Relaxed structures: VIr2Co

In VIr2Co, one V atom in 8 was replaced by Ti or Nb. All runs used one cell of 32 atoms, in which the atoms and the lattice relaxed.

VIr2Co (P4/mmm), relaxed in r2SCAN:
{"group": "P4/mmm", "cell": {"a": 3.764, "c": 3.613}, "sites": [["Co", "1c", 0.5, 0.5, 0], ["Ir", "2e", 0, 0.5, 0.5], ["V", "1a", 0, 0, 0]]}

VIr2Co (P4/mmm), relaxed in PBEsol:
{"group": "P4/mmm", "cell": {"a": 3.743, "c": 3.61}, "sites": [["Co", "1c", 0.5, 0.5, 0], ["Ir", "2e", 0, 0.5, 0.5], ["V", "1a", 0, 0, 0]]}

Ti substituting for V in VIr2Co (P4/mmm), 1 in 8, relaxed in r2SCAN:
{"group": "I4/mmm", "cell": {"a": 7.538, "c": 14.479}, "sites": [["Co", "8f", 0.25, 0.25, 0.25], ["Co", "8h", 0.2472, 0.2472, 0.5], ["Ir", "16n", 0, 0.2494, 0.375], ["Ir", "16n", 0, 0.2522, 0.1266], ["Ti", "2a", 0, 0, 0], ["V", "2b", 0, 0, 0.5], ["V", "4c", 0, 0.5, 0], ["V", "4d", 0, 0.5, 0.25], ["V", "4e", 0, 0, 0.2491]]}

Ti substituting for V in VIr2Co (P4/mmm), 1 in 8, relaxed in PBEsol:
{"group": "I4/mmm", "cell": {"a": 7.496, "c": 14.469}, "sites": [["Co", "8f", 0.25, 0.25, 0.25], ["Co", "8h", 0.2472, 0.2472, 0.5], ["Ir", "16n", 0, 0.2495, 0.375], ["Ir", "16n", 0, 0.2521, 0.1265], ["Ti", "2a", 0, 0, 0], ["V", "2b", 0, 0, 0.5], ["V", "4c", 0, 0.5, 0], ["V", "4d", 0, 0.5, 0.25], ["V", "4e", 0, 0, 0.2492]]}

Nb substituting for V in VIr2Co (P4/mmm), 1 in 8, relaxed in r2SCAN:
{"group": "I4/mmm", "cell": {"a": 7.55, "c": 14.531}, "sites": [["Co", "8f", 0.25, 0.25, 0.25], ["Co", "8h", 0.2471, 0.2471, 0.5], ["Ir", "16n", 0, 0.2495, 0.375], ["Ir", "16n", 0, 0.2533, 0.1276], ["Nb", "2a", 0, 0, 0], ["V", "2b", 0, 0, 0.5], ["V", "4c", 0, 0.5, 0], ["V", "4d", 0, 0.5, 0.25], ["V", "4e", 0, 0, 0.2496]]}

Nb substituting for V in VIr2Co (P4/mmm), 1 in 8, relaxed in PBEsol:
{"group": "I4/mmm", "cell": {"a": 7.507, "c": 14.52}, "sites": [["Co", "8f", 0.25, 0.25, 0.25], ["Co", "8h", 0.2471, 0.2471, 0.5], ["Ir", "16n", 0, 0.2494, 0.375], ["Ir", "16n", 0, 0.2532, 0.1274], ["Nb", "2a", 0, 0, 0], ["V", "2b", 0, 0, 0.5], ["V", "4c", 0, 0.5, 0], ["V", "4d", 0, 0.5, 0.25], ["V", "4e", 0, 0, 0.2497]]}
